SnCd6SeTe6 (Cm)

SnCd6SeTe6 was derived from SnGe6SeTe6 (Cm; itself made from GeTe by substitution) by replacing Ge by Cd.

How was it computed?
The geometry is from PBE (VASP, 500 eV cutoff) under symmetry constraints. Single-point runs followed with r2SCAN (GPAW).

Computing times, on virtual CPUs of a shared server
Method | k-points | One run
PBE (VASP) | 8×8×1 | not given
r2SCAN (GPAW) | 8×8×1 | 5.4 min on 8 CPUs
One run is the wall time to compute the 14-atom cell from scratch, at fixed geometry with those k-points, plus any analysis of its bands, orbitals and charges, which differs between methods.

A machine-learned potential finds that this structure, once disturbed, distorts and gains at least 46 meV per atom. The density of states is a broadened average over interpolated bands, and can be 20% or more from the value at the Fermi level itself.

What does the calculation predict?
Property | PBE | r2SCAN
Formation energy (eV/atom) | −0.317 | n/a
Volume per atom (Å³) | 29.19 | n/a
Density of states within 0.4 eV of E_F (states/eV per atom) | 0.19 | 0.13

It has no band gap in PBE.

What is known of its stability?
The machine-learned potential PET-OMAD-S relaxes the crystal into a higher symmetry, or very nearly so.

Where are the atoms?
data_SnCd6SeTe6
_symmetry_space_group_name_H-M 'Cm'
_symmetry_Int_Tables_number 8
_cell_length_a 7.655
_cell_length_b 4.314
_cell_length_c 24.863
_cell_angle_alpha 90
_cell_angle_beta 95.4
_cell_angle_gamma 90
loop_
_atom_site_label
_atom_site_fract_x
_atom_site_fract_y
_atom_site_fract_z
Cd1 0.9857 0 0.0078
Cd2 0.5666 0 0.7082
Cd3 0.8756 0 0.5666
Cd4 0.1385 0 0.4326
Cd5 0.3872 0 0.2873
Cd6 0.6897 0 0.1475
Se1 0.4243 0 0.5011
Sn1 0.2758 0 0.8576
Te1 0.6309 0 0.933
Te2 0.9221 0 0.7813
Te3 0.2055 0 0.6404
Te4 0.824 0 0.3647
Te5 0.0488 0 0.2183
Te6 0.3362 0 0.0746